Tetragonal Li2PbZrO4 from first principles

This crystal was derived from Li2PbHfO4 (I-4m2; itself made from LiScO2 by substitution) by replacing Hf by Zr.

PBE: plane-wave DFT (VASP), gave the structure
HSE06@PBE: hybrid DFT (GPAW), at the PBE geometry
MACE-MPA-0: machine-learned potential, relaxed for itself
mBJ: DFT with a model potential (VASP), at the PBE geometry

Computing times, on virtual CPUs of a shared server
Method | k-points | One run
PBE (VASP) | 6×6×6 | not given
mBJ (VASP) | 6×6×6 | not given
HSE06@PBE (GPAW) | 3×3×3 | 2.3 min on 2 CPUs
MACE-MPA-0 | n/a | under 1 s on 1 CPU
One run is the wall time to compute the 8-atom cell from scratch, at fixed geometry with those k-points, plus any analysis of its bands, orbitals and charges, which differs between methods.

A machine-learned potential finds that this structure, once disturbed, distorts and gains at least 67 meV per atom. Spin-orbit coupling is left out of the properties listed below, though the crystal holds Pb. In PBE, the valence edge lies off the points of symmetry and was only roughly located, which at times puts the hole mass 10% or more off.

Band gap (eV): PBE gives 0.86, HSE06@PBE gives 1.50, mBJ gives 1.98
Formation energy (eV/atom): PBE gives −2.170, MACE-MPA-0 gives −2.255
Volume per atom (Å³): PBE gives 14.09, MACE-MPA-0 gives 14.43
Harmonic-mean electron mass (m_e): PBE gives 0.528
Harmonic-mean hole mass (m_e): PBE gives 0.65, mBJ gives 0.73
Highest TO phonon at Γ (cm⁻¹): PBE gives 527, MACE-MPA-0 gives 485

In PBE the gap is indirect; the valence edge is mainly O p and Pb s.

At 0 K, PBE finds it unstable, with imaginary vibration at the zone centre (down to 152i cm⁻¹).

data_Li2PbZrO4
_symmetry_space_group_name_H-M 'I-4m2'
_symmetry_Int_Tables_number 119
_cell_length_a 4.29
_cell_length_b 4.29
_cell_length_c 12.246
_cell_angle_alpha 90
_cell_angle_beta 90
_cell_angle_gamma 90
loop_
_atom_site_label
_atom_site_fract_x
_atom_site_fract_y
_atom_site_fract_z
Li1 0 0 0
Li2 0.5 0 0.25
O1 0 0 0.254
O2 0 0.5 0.0765
Zr1 0 0.5 0.25
Pb1 0 0 0.5

Li has 4 O at 2.15 to 2.34 Å; Zr has 6 O at 2.13 to 2.15 Å; Pb has 4 O at 2.34 Å.